Crystal record: CoNiAl2 (P2/m)

The starting structure is that of NiAl (Pm-3m), with 1/2 of the Ni replaced by Co in one ordered arrangement.

The geometry is from PBE (VASP, 450 eV cutoff) under symmetry constraints. Values from the machine-learned potential PET-OMat-S follow a separate relaxation.

Computing times, on virtual CPUs of a shared server
Method | k-points | One run
PBE (VASP) | 6×12×5 | 5.1 min on 16 CPUs
PET-OMat-S | n/a | under 1 s on 1 CPU
One run is the wall time to compute the 12-atom cell from scratch, at fixed geometry with those k-points, plus any analysis of its bands, orbitals and charges, which differs between methods.

The density of states is a broadened average over interpolated bands, and can be 20% or more from the value at the Fermi level itself. The spins were started parallel, and another order may lie lower.

Formation energy (eV/atom): PBE gives −0.623, PET-OMat-S gives −0.619
Spin moment per atom (μB): PBE gives 0.03
Volume per atom (Å³): PBE gives 11.87, PET-OMat-S gives 11.84
Bulk modulus (GPa): PET-OMat-S gives 164
Density of states within 0.4 eV of E_F (states/eV per atom): PBE gives 0.55

It has no band gap in PBE, and the states at the Fermi level are mainly Co d and Ni d.

A sample of this composition has been made, with a cell that fits Pm-3m (Muralikrishna et al., 2020).

At 0 K, PET-OMat-S finds no imaginary vibration in a supercell of 24 atoms. In PBE another ordering, of space group Pmmm, lies 3 meV/atom lower.

The crystal is monoclinic (P2/m). Its primitive cell in extended XYZ format, in Å:
12
Lattice="6.4547 0 -0.0129 0 2.8525 0 -2.5973 0 7.7383" pbc="T T T"
Al 5.174 1.426 0.614
Al 0 1.426 3.211
Al 3.857 1.426 4.514
Al 1.278 1.426 5.82
Al -1.317 1.426 7.112
Al 2.579 1.426 1.906
Co 3.205 0 6.431
Co 0.652 0 1.295
Co 3.227 0 -0.006
Ni 4.529 0 2.556
Ni 1.929 0 3.863
Ni -0.671 0 5.169